Relaxed structures: Ca5Sb3

In Ca5Sb3, one Sb atom in 12 was replaced by In, Pb or Bi. All runs used one cell of 32 atoms, in which the atoms and the lattice relaxed.

Ca5Sb3 (P63/mcm), relaxed in r2SCAN (our DFT code):
{"group": "P6_3/mcm", "cell": {"a": 9.056, "c": 6.985}, "sites": [["Ca", "4d", "1/3", "2/3", 0], ["Ca", "6g", 0, 0.2538, 0.25], ["Sb", "6g", 0, 0.3883, 0.75]]}

Ca5Sb3 (P63/mcm), relaxed in PBEsol (our DFT code):
{"group": "P6_3/mcm", "cell": {"a": 8.975, "c": 6.834}, "sites": [["Ca", "4d", "1/3", "2/3", 0], ["Ca", "6g", 0, 0.2529, 0.25], ["Sb", "6g", 0, 0.3895, 0.75]]}

Ca5Sb3 (P63/mcm), relaxed in HSE06 (our DFT code):
{"group": "P6_3/mcm", "cell": {"a": 9.065, "c": 6.99}, "sites": [["Ca", "4d", "1/3", "2/3", 0], ["Ca", "6g", 0, 0.2533, 0.25], ["Sb", "6g", 0, 0.389, 0.75]]}

Ca5Sb3 (P63/mcm), relaxed in HSE12s (our DFT code):
{"group": "P6_3/mcm", "cell": {"a": 9.073, "c": 7.008}, "sites": [["Ca", "4d", "1/3", "2/3", 0], ["Ca", "6g", 0, 0.2536, 0.25], ["Sb", "6g", 0, 0.3889, 0.75]]}

Ca5Sb3 (P63/mcm), relaxed in LDA (CP2K):
{"group": "P6_3/mcm", "cell": {"a": 8.868, "c": 6.781}, "sites": [["Ca", "4d", "1/3", "2/3", 0], ["Ca", "6g", 0, 0.2517, 0.25], ["Sb", "6g", 0, 0.3899, 0.75]]}

In substituting for Sb in Ca5Sb3 (P63/mcm), 1 in 12, relaxed in r2SCAN (our DFT code):
{"group": "Amm2", "cell": {"a": 13.931, "b": 15.84, "c": 9.065}, "sites": [["Ca", "2a", 0, 0, 0.251], ["Ca", "2b", 0.5, 0, 0.2737], ["Ca", "4c", 0.253, 0, 0.7421], ["Ca", "4d", 0, 0.1271, 0.8724], ["Ca", "4e", 0.5, 0.1347, 0.8616], ["Ca", "8f", 0.1246, 0.1657, 0.5001], ["Ca", "8f", 0.2456, 0.1308, 0.1304], ["Ca", "8f", 0.3758, 0.1677, 0.5008], ["In", "2b", 0.5, 0, 0.6225], ["Sb", "2a", 0, 0, 0.6103], ["Sb", "4c", 0.2542, 0, 0.3842], ["Sb", "4d", 0, 0.1941, 0.1942], ["Sb", "4e", 0.5, 0.1878, 0.1874], ["Sb", "8f", 0.2486, 0.1934, 0.8083]]}

In substituting for Sb in Ca5Sb3 (P63/mcm), 1 in 12, relaxed in PBEsol (our DFT code):
{"group": "Amm2", "cell": {"a": 13.626, "b": 15.702, "c": 8.977}, "sites": [["Ca", "2a", 0, 0, 0.2509], ["Ca", "2b", 0.5, 0, 0.2652], ["Ca", "4c", 0.2509, 0, 0.746], ["Ca", "4d", 0, 0.1276, 0.8727], ["Ca", "4e", 0.5, 0.1325, 0.864], ["Ca", "8f", 0.125, 0.1658, 0.5001], ["Ca", "8f", 0.2479, 0.129, 0.1292], ["Ca", "8f", 0.3758, 0.1686, 0.5005], ["In", "2b", 0.5, 0, 0.6154], ["Sb", "2a", 0, 0, 0.6107], ["Sb", "4c", 0.2554, 0, 0.3887], ["Sb", "4d", 0, 0.1942, 0.1948], ["Sb", "4e", 0.5, 0.1897, 0.189], ["Sb", "8f", 0.2485, 0.1944, 0.807]]}

In substituting for Sb in Ca5Sb3 (P63/mcm), 1 in 12, relaxed in HSE06 (our DFT code):
{"group": "Amm2", "cell": {"a": 13.947, "b": 15.868, "c": 9.074}, "sites": [["Ca", "2a", 0, 0, 0.2498], ["Ca", "2b", 0.5, 0, 0.2716], ["Ca", "4c", 0.2541, 0, 0.7426], ["Ca", "4d", 0, 0.1266, 0.8729], ["Ca", "4e", 0.5, 0.1342, 0.8625], ["Ca", "8f", 0.1245, 0.1655, 0.5002], ["Ca", "8f", 0.2455, 0.1309, 0.1304], ["Ca", "8f", 0.3759, 0.1678, 0.5007], ["In", "2b", 0.5, 0, 0.6221], ["Sb", "2a", 0, 0, 0.6092], ["Sb", "4c", 0.254, 0, 0.3839], ["Sb", "4d", 0, 0.1947, 0.1947], ["Sb", "4e", 0.5, 0.1882, 0.1878], ["Sb", "8f", 0.2485, 0.1937, 0.8084]]}

In substituting for Sb in Ca5Sb3 (P63/mcm), 1 in 12, relaxed in HSE12s (our DFT code):
{"group": "Amm2", "cell": {"a": 13.978, "b": 15.885, "c": 9.081}, "sites": [["Ca", "2a", 0, 0, 0.2502], ["Ca", "2b", 0.5, 0, 0.2699], ["Ca", "4c", 0.2532, 0, 0.7439], ["Ca", "4d", 0, 0.1271, 0.8728], ["Ca", "4e", 0.5, 0.1341, 0.8625], ["Ca", "8f", 0.1247, 0.1656, 0.5003], ["Ca", "8f", 0.2457, 0.1304, 0.1302], ["Ca", "8f", 0.3759, 0.1682, 0.5004], ["In", "2b", 0.5, 0, 0.6206], ["Sb", "2a", 0, 0, 0.6097], ["Sb", "4c", 0.2549, 0, 0.3853], ["Sb", "4d", 0, 0.1945, 0.1948], ["Sb", "4e", 0.5, 0.1883, 0.1876], ["Sb", "8f", 0.2485, 0.194, 0.8081]]}

In substituting for Sb in Ca5Sb3 (P63/mcm), 1 in 12, relaxed in LDA (CP2K):
{"group": "Amm2", "cell": {"a": 13.515, "b": 15.508, "c": 8.87}, "sites": [["Ca", "2a", 0, 0, 0.2499], ["Ca", "2b", 0.5, 0, 0.2652], ["Ca", "4c", 0.2514, 0, 0.7469], ["Ca", "4d", 0, 0.127, 0.8731], ["Ca", "4e", 0.5, 0.1317, 0.8641], ["Ca", "8f", 0.1251, 0.1658, 0.5001], ["Ca", "8f", 0.2483, 0.1284, 0.1286], ["Ca", "8f", 0.376, 0.1683, 0.5009], ["In", "2b", 0.5, 0, 0.6146], ["Sb", "2a", 0, 0, 0.6104], ["Sb", "4c", 0.2553, 0, 0.3892], ["Sb", "4d", 0, 0.1943, 0.1949], ["Sb", "4e", 0.5, 0.1899, 0.1891], ["Sb", "8f", 0.2484, 0.1945, 0.8068]]}

Pb substituting for Sb in Ca5Sb3 (P63/mcm), 1 in 12, relaxed in r2SCAN (our DFT code):
{"group": "Amm2", "cell": {"a": 13.961, "b": 15.763, "c": 9.079}, "sites": [["Ca", "2a", 0, 0, 0.2506], ["Ca", "2b", 0.5, 0, 0.2725], ["Ca", "4c", 0.2496, 0, 0.7432], ["Ca", "4d", 0, 0.1257, 0.8738], ["Ca", "4e", 0.5, 0.1357, 0.8631], ["Ca", "8f", 0.1245, 0.166, 0.5002], ["Ca", "8f", 0.2428, 0.1289, 0.1286], ["Ca", "8f", 0.3745, 0.1667, 0.5005], ["Pb", "2b", 0.5, 0, 0.6245], ["Sb", "2a", 0, 0, 0.6099], ["Sb", "4c", 0.2511, 0, 0.3856], ["Sb", "4d", 0, 0.1948, 0.1945], ["Sb", "4e", 0.5, 0.188, 0.1877], ["Sb", "8f", 0.25, 0.194, 0.8073]]}

Pb substituting for Sb in Ca5Sb3 (P63/mcm), 1 in 12, relaxed in PBEsol (our DFT code):
{"group": "Amm2", "cell": {"a": 13.657, "b": 15.628, "c": 8.999}, "sites": [["Ca", "2a", 0, 0, 0.2527], ["Ca", "2b", 0.5, 0, 0.2638], ["Ca", "4c", 0.2507, 0, 0.7444], ["Ca", "4d", 0, 0.127, 0.8729], ["Ca", "4e", 0.5, 0.1322, 0.8669], ["Ca", "8f", 0.1249, 0.1662, 0.5001], ["Ca", "8f", 0.2469, 0.1284, 0.1284], ["Ca", "8f", 0.375, 0.167, 0.5004], ["Pb", "2b", 0.5, 0, 0.618], ["Sb", "2a", 0, 0, 0.6111], ["Sb", "4c", 0.2506, 0, 0.3871], ["Sb", "4d", 0, 0.1944, 0.1943], ["Sb", "4e", 0.5, 0.1906, 0.1904], ["Sb", "8f", 0.2494, 0.1943, 0.8068]]}

Pb substituting for Sb in Ca5Sb3 (P63/mcm), 1 in 12, relaxed in HSE06 (our DFT code):
{"group": "Amm2", "cell": {"a": 13.972, "b": 15.783, "c": 9.09}, "sites": [["Ca", "2a", 0, 0, 0.25], ["Ca", "2b", 0.5, 0, 0.2709], ["Ca", "4c", 0.25, 0, 0.7441], ["Ca", "4d", 0, 0.1253, 0.8743], ["Ca", "4e", 0.5, 0.1352, 0.8637], ["Ca", "8f", 0.1245, 0.166, 0.5003], ["Ca", "8f", 0.243, 0.1285, 0.1283], ["Ca", "8f", 0.3745, 0.1667, 0.5004], ["Pb", "2b", 0.5, 0, 0.6236], ["Sb", "2a", 0, 0, 0.6092], ["Sb", "4c", 0.2509, 0, 0.3862], ["Sb", "4d", 0, 0.1953, 0.195], ["Sb", "4e", 0.5, 0.1883, 0.1879], ["Sb", "8f", 0.2501, 0.1944, 0.8071]]}

Pb substituting for Sb in Ca5Sb3 (P63/mcm), 1 in 12, relaxed in HSE12s (our DFT code):
{"group": "Amm2", "cell": {"a": 14.008, "b": 15.797, "c": 9.098}, "sites": [["Ca", "2a", 0, 0, 0.2505], ["Ca", "2b", 0.5, 0, 0.2702], ["Ca", "4c", 0.2504, 0, 0.744], ["Ca", "4d", 0, 0.1256, 0.874], ["Ca", "4e", 0.5, 0.1351, 0.8639], ["Ca", "8f", 0.1245, 0.166, 0.5003], ["Ca", "8f", 0.2432, 0.1286, 0.1284], ["Ca", "8f", 0.3746, 0.1668, 0.5003], ["Pb", "2b", 0.5, 0, 0.6232], ["Sb", "2a", 0, 0, 0.6094], ["Sb", "4c", 0.2509, 0, 0.3863], ["Sb", "4d", 0, 0.1951, 0.1949], ["Sb", "4e", 0.5, 0.1884, 0.188], ["Sb", "8f", 0.25, 0.1945, 0.8071]]}

Pb substituting for Sb in Ca5Sb3 (P63/mcm), 1 in 12, relaxed in LDA (CP2K):
{"group": "Amm2", "cell": {"a": 13.547, "b": 15.434, "c": 8.889}, "sites": [["Ca", "2a", 0, 0, 0.252], ["Ca", "2b", 0.5, 0, 0.2623], ["Ca", "4c", 0.2515, 0, 0.7455], ["Ca", "4d", 0, 0.1266, 0.8733], ["Ca", "4e", 0.5, 0.1309, 0.8676], ["Ca", "8f", 0.1249, 0.1661, 0.5001], ["Ca", "8f", 0.2473, 0.1278, 0.1278], ["Ca", "8f", 0.3753, 0.1668, 0.5004], ["Pb", "2b", 0.5, 0, 0.6163], ["Sb", "2a", 0, 0, 0.6108], ["Sb", "4c", 0.2506, 0, 0.3877], ["Sb", "4d", 0, 0.1945, 0.1944], ["Sb", "4e", 0.5, 0.1913, 0.1909], ["Sb", "8f", 0.2493, 0.1944, 0.8066]]}

Bi substituting for Sb in Ca5Sb3 (P63/mcm), 1 in 12, relaxed in r2SCAN (our DFT code):
{"group": "Amm2", "cell": {"a": 13.998, "b": 15.714, "c": 9.064}, "sites": [["Bi", "2b", 0.5, 0, 0.6118], ["Ca", "2a", 0, 0, 0.2536], ["Ca", "2b", 0.5, 0, 0.2511], ["Ca", "4c", 0.2482, 0, 0.7465], ["Ca", "4d", 0, 0.127, 0.8732], ["Ca", "4e", 0.5, 0.1279, 0.8743], ["Ca", "8f", 0.1248, 0.1665, 0.5], ["Ca", "8f", 0.2486, 0.1268, 0.1271], ["Ca", "8f", 0.3743, 0.1679, 0.4993], ["Sb", "2a", 0, 0, 0.6118], ["Sb", "4c", 0.2499, 0, 0.3884], ["Sb", "4d", 0, 0.1941, 0.1942], ["Sb", "4e", 0.5, 0.1943, 0.1945], ["Sb", "8f", 0.2494, 0.1942, 0.8059]]}

Bi substituting for Sb in Ca5Sb3 (P63/mcm), 1 in 12, relaxed in PBEsol (our DFT code):
{"group": "Amm2", "cell": {"a": 13.692, "b": 15.575, "c": 8.983}, "sites": [["Bi", "2b", 0.5, 0, 0.6105], ["Ca", "2a", 0, 0, 0.2526], ["Ca", "2b", 0.5, 0, 0.2498], ["Ca", "4c", 0.2481, 0, 0.7475], ["Ca", "4d", 0, 0.1266, 0.8736], ["Ca", "4e", 0.5, 0.1274, 0.8751], ["Ca", "8f", 0.1248, 0.1665, 0.4999], ["Ca", "8f", 0.2489, 0.1264, 0.1266], ["Ca", "8f", 0.3742, 0.168, 0.4993], ["Sb", "2a", 0, 0, 0.6107], ["Sb", "4c", 0.2501, 0, 0.3896], ["Sb", "4d", 0, 0.1947, 0.1948], ["Sb", "4e", 0.5, 0.1949, 0.1953], ["Sb", "8f", 0.2494, 0.1947, 0.8053]]}

Bi substituting for Sb in Ca5Sb3 (P63/mcm), 1 in 12, relaxed in HSE06 (our DFT code):
{"group": "Amm2", "cell": {"a": 13.998, "b": 15.732, "c": 9.074}, "sites": [["Bi", "2b", 0.5, 0, 0.6113], ["Ca", "2a", 0, 0, 0.2532], ["Ca", "2b", 0.5, 0, 0.2508], ["Ca", "4c", 0.2482, 0, 0.7469], ["Ca", "4d", 0, 0.1268, 0.8734], ["Ca", "4e", 0.5, 0.1278, 0.8746], ["Ca", "8f", 0.1248, 0.1665, 0.5], ["Ca", "8f", 0.2485, 0.1266, 0.1269], ["Ca", "8f", 0.3743, 0.1679, 0.4993], ["Sb", "2a", 0, 0, 0.6112], ["Sb", "4c", 0.2499, 0, 0.389], ["Sb", "4d", 0, 0.1945, 0.1945], ["Sb", "4e", 0.5, 0.1945, 0.1948], ["Sb", "8f", 0.2495, 0.1945, 0.8056]]}

Bi substituting for Sb in Ca5Sb3 (P63/mcm), 1 in 12, relaxed in HSE12s (our DFT code):
{"group": "Amm2", "cell": {"a": 14.039, "b": 15.745, "c": 9.081}, "sites": [["Bi", "2b", 0.5, 0, 0.6113], ["Ca", "2a", 0, 0, 0.2533], ["Ca", "2b", 0.5, 0, 0.2509], ["Ca", "4c", 0.2482, 0, 0.7467], ["Ca", "4d", 0, 0.1268, 0.8734], ["Ca", "4e", 0.5, 0.1279, 0.8745], ["Ca", "8f", 0.1247, 0.1665, 0.5], ["Ca", "8f", 0.2484, 0.1267, 0.1269], ["Ca", "8f", 0.3742, 0.1679, 0.4993], ["Sb", "2a", 0, 0, 0.6112], ["Sb", "4c", 0.2499, 0, 0.389], ["Sb", "4d", 0, 0.1945, 0.1946], ["Sb", "4e", 0.5, 0.1946, 0.1948], ["Sb", "8f", 0.2494, 0.1945, 0.8056]]}

Bi substituting for Sb in Ca5Sb3 (P63/mcm), 1 in 12, relaxed in LDA (CP2K):
{"group": "Amm2", "cell": {"a": 13.582, "b": 15.389, "c": 8.876}, "sites": [["Bi", "2b", 0.5, 0, 0.6102], ["Ca", "2a", 0, 0, 0.2516], ["Ca", "2b", 0.5, 0, 0.249], ["Ca", "4c", 0.2484, 0, 0.7485], ["Ca", "4d", 0, 0.126, 0.8742], ["Ca", "4e", 0.5, 0.1268, 0.8756], ["Ca", "8f", 0.1248, 0.1665, 0.4999], ["Ca", "8f", 0.2489, 0.1258, 0.126], ["Ca", "8f", 0.3743, 0.168, 0.4993], ["Sb", "2a", 0, 0, 0.6103], ["Sb", "4c", 0.25, 0, 0.3899], ["Sb", "4d", 0, 0.1949, 0.1949], ["Sb", "4e", 0.5, 0.1951, 0.1955], ["Sb", "8f", 0.2495, 0.1949, 0.8051]]}
